Relaxed structures: CaGe2O5

In CaGe2O5, one Ge atom in 8 (site 1 of 3) was replaced by B, Ga or In. All runs used one cell of 32 atoms, in which the atoms and the lattice relaxed.

B substituting for Ge (site 1 of 3) in CaGe2O5 (P-1), 1 in 8, spin-polarized, relaxed in r2SCAN (doubtful: the result may have an error that comes from the set-up or the analysis):
32
Lattice="4.0061 5.1308 0.1089 3.1331 -3.0131 -6.1756 -4.2055 2.1058 -6.1401" pbc="T T T"
O 3.038 3.562 -11.02
O 1.53 1.56 -9.818
Ge 2.224 3.271 -9.345
O -0.964 -0.233 -8.887
O 3.86 2.408 -8.736
Ge 3.951 0.935 -7.757
Ge -1.424 0.996 -7.742
O 1.352 3.135 -7.687
Ca 1.028 -1.116 -7.498
Ca -0.639 4.507 -7.529
O 2.385 0.718 -7.025
O 1.121 5.917 -6.68
O 5.088 0.867 -6.493
O -0.152 0.999 -6.549
Ge 1.394 2.087 -6.239
B -3.494 2.062 -6.132
O -2.381 2.999 -5.7
O 3.036 3.196 -5.622
O 0.336 3.446 -5.411
O 1.721 -1.095 -5.301
Ca 3.68 -0.057 -4.776
O 1.532 1.106 -4.624
Ca 1.837 5.079 -4.583
Ge -1.114 3.133 -4.486
Ge 4.354 3.308 -4.458
O 4.699 1.816 -3.664
O -0.983 1.723 -3.445
O 3.855 4.42 -3.168
Ge 0.708 0.934 -2.828
O 1.361 2.68 -2.686
O 2.496 0.373 -2.469
O 0.038 0.719 -1.083

B substituting for Ge (site 1 of 3) in CaGe2O5 (P-1), 1 in 8, spin-polarized, relaxed in PBEsol (doubtful: the result may have an error that comes from the set-up or the analysis):
32
Lattice="3.9888 5.1534 0.0992 3.1215 -3.0166 -6.16 -4.1902 2.1289 -6.1348" pbc="T T T"
O 3.022 3.602 -11.009
O 1.487 1.591 -9.8
Ge 2.209 3.298 -9.326
O -0.93 -0.236 -8.852
O 3.858 2.429 -8.739
Ge -1.415 1.015 -7.725
Ge 3.938 0.954 -7.745
O 1.321 3.164 -7.671
Ca 1.02 -1.103 -7.487
Ca -0.641 4.523 -7.526
O 2.362 0.723 -7.019
O 1.09 5.958 -6.688
O 5.075 0.867 -6.465
O -0.17 1.011 -6.488
Ge 1.391 2.114 -6.208
B -3.49 2.087 -6.139
O -2.384 3.036 -5.722
O 3.034 3.232 -5.656
O 0.338 3.505 -5.399
O 1.754 -1.134 -5.313
Ca 3.654 -0.034 -4.769
O 1.554 1.134 -4.607
Ca 1.844 5.132 -4.602
Ge -1.123 3.165 -4.485
Ge 4.348 3.325 -4.468
O 4.658 1.832 -3.637
O -0.991 1.748 -3.437
O 3.82 4.458 -3.197
Ge 0.712 0.944 -2.845
O 1.394 2.689 -2.674
O 2.508 0.37 -2.476
O 0.014 0.712 -1.095

Ga substituting for Ge (site 1 of 3) in CaGe2O5 (P-1), 1 in 8, spin-polarized, relaxed in r2SCAN:
{"group": "P-1", "cell": {"a": 6.565, "b": 7.642, "c": 7.901, "alpha": 69.14, "beta": 87.02, "gamma": 85.77}, "sites": [["Ca", "2i", 0.1023, 0.2157, 0.5587], ["Ca", "2i", 0.3956, 0.2839, 0.944], ["Ga", "1a", 0, 0, 0], ["Ge", "1h", 0.5, 0.5, 0.5], ["Ge", "2i", 0.1241, 0.5567, 0.1851], ["Ge", "2i", 0.2515, 0.7456, 0.7461], ["Ge", "2i", 0.3786, 0.9425, 0.3136], ["O", "2i", 0.016, 0.337, 0.2489], ["O", "2i", 0.0635, 0.2614, 0.8549], ["O", "2i", 0.1306, 0.9402, 0.8036], ["O", "2i", 0.2041, 0.9103, 0.4953], ["O", "2i", 0.2306, 0.538, 0.3929], ["O", "2i", 0.2793, 0.9619, 0.1062], ["O", "2i", 0.2949, 0.5841, 0.0003], ["O", "2i", 0.3771, 0.5522, 0.691], ["O", "2i", 0.4369, 0.246, 0.6358], ["O", "2i", 0.487, 0.1604, 0.2568]]}

Ga substituting for Ge (site 1 of 3) in CaGe2O5 (P-1), 1 in 8, spin-polarized, relaxed in PBEsol:
{"group": "P-1", "cell": {"a": 6.557, "b": 7.626, "c": 7.921, "alpha": 69.25, "beta": 87.17, "gamma": 85.62}, "sites": [["Ca", "2i", 0.0996, 0.2161, 0.5604], ["Ca", "2i", 0.3985, 0.2812, 0.9432], ["Ga", "1a", 0, 0, 0], ["Ge", "1h", 0.5, 0.5, 0.5], ["Ge", "2i", 0.1243, 0.5566, 0.1848], ["Ge", "2i", 0.2504, 0.7474, 0.7471], ["Ge", "2i", 0.3782, 0.9428, 0.314], ["O", "2i", 0.018, 0.3344, 0.2521], ["O", "2i", 0.0667, 0.2615, 0.856], ["O", "2i", 0.129, 0.9435, 0.8021], ["O", "2i", 0.203, 0.9127, 0.4956], ["O", "2i", 0.2284, 0.5409, 0.3941], ["O", "2i", 0.2836, 0.9582, 0.1052], ["O", "2i", 0.2962, 0.5822, 0.0004], ["O", "2i", 0.3776, 0.5506, 0.6934], ["O", "2i", 0.4337, 0.2462, 0.6339], ["O", "2i", 0.4848, 0.1637, 0.254]]}

In substituting for Ge (site 1 of 3) in CaGe2O5 (P-1), 1 in 8, spin-polarized, relaxed in r2SCAN:
{"group": "P-1", "cell": {"a": 6.624, "b": 7.715, "c": 7.978, "alpha": 69.15, "beta": 87.14, "gamma": 86.1}, "sites": [["Ca", "2i", 0.1053, 0.219, 0.5552], ["Ca", "2i", 0.4037, 0.2847, 0.9427], ["Ge", "1h", 0.5, 0.5, 0.5], ["Ge", "2i", 0.1249, 0.5494, 0.1855], ["Ge", "2i", 0.253, 0.7445, 0.7383], ["Ge", "2i", 0.3866, 0.9418, 0.3151], ["In", "1a", 0, 0, 0], ["O", "2i", 0.0167, 0.3312, 0.2503], ["O", "2i", 0.0679, 0.2784, 0.845], ["O", "2i", 0.15, 0.9432, 0.789], ["O", "2i", 0.2042, 0.9027, 0.4886], ["O", "2i", 0.2356, 0.5334, 0.3893], ["O", "2i", 0.2919, 0.5844, 0.9987], ["O", "2i", 0.3003, 0.9618, 0.106], ["O", "2i", 0.3748, 0.5504, 0.6895], ["O", "2i", 0.4355, 0.2483, 0.6327], ["O", "2i", 0.4848, 0.1623, 0.2654]]}

In substituting for Ge (site 1 of 3) in CaGe2O5 (P-1), 1 in 8, spin-polarized, relaxed in PBEsol:
{"group": "P-1", "cell": {"a": 6.663, "b": 7.819, "c": 7.867, "alpha": 69.17, "beta": 86.55, "gamma": 87.05}, "sites": [["Ca", "2i", 0.1271, 0.206, 0.5442], ["Ca", "2i", 0.3865, 0.2937, 0.9498], ["Ge", "1h", 0.5, 0.5, 0.5], ["Ge", "2i", 0.1247, 0.5533, 0.1885], ["Ge", "2i", 0.252, 0.7464, 0.7394], ["Ge", "2i", 0.3862, 0.9403, 0.3124], ["In", "1a", 0, 0, 0], ["O", "2i", 0.0191, 0.3358, 0.2372], ["O", "2i", 0.0624, 0.2773, 0.832], ["O", "2i", 0.1558, 0.9447, 0.7877], ["O", "2i", 0.1961, 0.8934, 0.4868], ["O", "2i", 0.241, 0.5144, 0.3971], ["O", "2i", 0.2978, 0.9814, 0.0966], ["O", "2i", 0.2993, 0.5931, 0.9997], ["O", "2i", 0.3709, 0.5511, 0.6922], ["O", "2i", 0.442, 0.2488, 0.6468], ["O", "2i", 0.4794, 0.1589, 0.2833]]}
